Trigonal Nb2SnS3Se3 from first principles

Nb2SnS3Se3 was modelled from Hf2SnS3Se3 (P3m1; itself made from HfS2 by substitution) by replacing Hf by Nb.

Method
We optimised the atoms and lattice with plane-wave r2SCAN+D3(BJ) in our DFT code, keeping the symmetry. We then ran the hybrid HSE06+D3(BJ) (VASP) and HLE17 (VASP) on the result. For comparison we relaxed it with rVV10 (our DFT code).

Computing times, on virtual CPUs of a shared AMD EPYC server
Method | k-points | One run
r2SCAN+D3(BJ) (our DFT code) | 10×10×2 | 67 s on 1 CPU
rVV10 (our DFT code) | 10×10×2 | 52 s on 1 CPU
r2SCAN (VASP) | 10×10×2 | not given
HLE17 (VASP) | 10×10×2 | not given
HSE06+D3(BJ) (VASP) | 10×10×2 | not given
One run is the wall time to compute the 9-atom cell from scratch, at fixed geometry with those k-points, plus any analysis of its bands, orbitals and charges, which differs between methods. HSE06+D3(BJ) (VASP) takes its exact exchange from every second k-point along each axis.

The formation energy's elemental references include the S8 molecule. HSE06+D3(BJ) tends to make a metal's bands too wide and its moments too large, so a GGA is often nearer to measurement. HLE17 is the meta-GGA TPSS with its exchange raised by a quarter and its correlation halved, for band gaps. The density of states is a broadened average over interpolated bands, and can be 20% or more from the value at the Fermi level itself.

Structure
Trigonal, P3m1 (No. 156), with a = 3.534 Å, c = 18.182 Å
S 1c (2/3, 1/3, 0.2455), 1b (1/3, 2/3, 0.0865), 1c (2/3, 1/3, 0.9207)
Se 1c (2/3, 1/3, 0.5789), 1b (1/3, 2/3, 0.4147), 1b (1/3, 2/3, 0.7573)
Sn 1a (0, 0, 0.0038)
Nb 1a (0, 0, 0.3244), 1a (0, 0, 0.6681)

Properties
Property | Method and value
Formation energy (eV/atom) | r2SCAN+D3(BJ) gives −0.867, rVV10 gives −0.723
Volume per atom (Å³) | r2SCAN+D3(BJ) gives 21.85, rVV10 gives 22.54
Bulk modulus (GPa) | rVV10 gives 42
Density of states at E_F (states/eV per atom) | r2SCAN+D3(BJ) gives 0.48, HSE06+D3(BJ) gives 0.36, rVV10 gives 0.52, HLE17 gives 0.54
Shear modulus (GPa) | rVV10 gives 25
Highest phonon at Γ (cm⁻¹) | r2SCAN+D3(BJ) gives 379, rVV10 gives 349

It has no band gap in r2SCAN+D3(BJ), and the states at the Fermi level are mainly Nb d. It has none in HSE06+D3(BJ) either.

Stability
At 0 K, r2SCAN+D3(BJ) finds no imaginary vibration at the zone centre.